Relaxed structures: CuZn

Hydrostatic pressure was applied to CuZn. The atoms and the lattice relaxed at each pressure.

CuZn (Pm-3m), relaxed in PBE (Quantum ESPRESSO):
{"group": "Pm-3m", "cell": {"a": 2.959}, "sites": [["Cu", "1a", 0, 0, 0], ["Zn", "1b", 0.5, 0.5, 0.5]]}

CuZn (Pm-3m), relaxed in rSCAN (GPAW):
{"group": "Pm-3m", "cell": {"a": 2.922}, "sites": [["Cu", "1a", 0, 0, 0], ["Zn", "1b", 0.5, 0.5, 0.5]]}

CuZn (Pm-3m), at 2.5 GPa, relaxed in PBE (Quantum ESPRESSO):
{"group": "Pm-3m", "cell": {"a": 2.94}, "sites": [["Cu", "1a", 0, 0, 0], ["Zn", "1b", 0.5, 0.5, 0.5]]}

CuZn (Pm-3m), at 5 GPa, relaxed in PBE (Quantum ESPRESSO):
{"group": "Pm-3m", "cell": {"a": 2.922}, "sites": [["Cu", "1a", 0, 0, 0], ["Zn", "1b", 0.5, 0.5, 0.5]]}

CuZn (Pm-3m), at 7.5 GPa, relaxed in PBE (Quantum ESPRESSO):
{"group": "Pm-3m", "cell": {"a": 2.906}, "sites": [["Cu", "1a", 0, 0, 0], ["Zn", "1b", 0.5, 0.5, 0.5]]}

CuZn (Pm-3m), at 10 GPa, relaxed in PBE (Quantum ESPRESSO):
{"group": "Pm-3m", "cell": {"a": 2.89}, "sites": [["Cu", "1a", 0, 0, 0], ["Zn", "1b", 0.5, 0.5, 0.5]]}

CuZn (Pm-3m), at 10 GPa, relaxed in rSCAN (GPAW):
{"group": "Pm-3m", "cell": {"a": 2.86}, "sites": [["Cu", "1a", 0, 0, 0], ["Zn", "1b", 0.5, 0.5, 0.5]]}
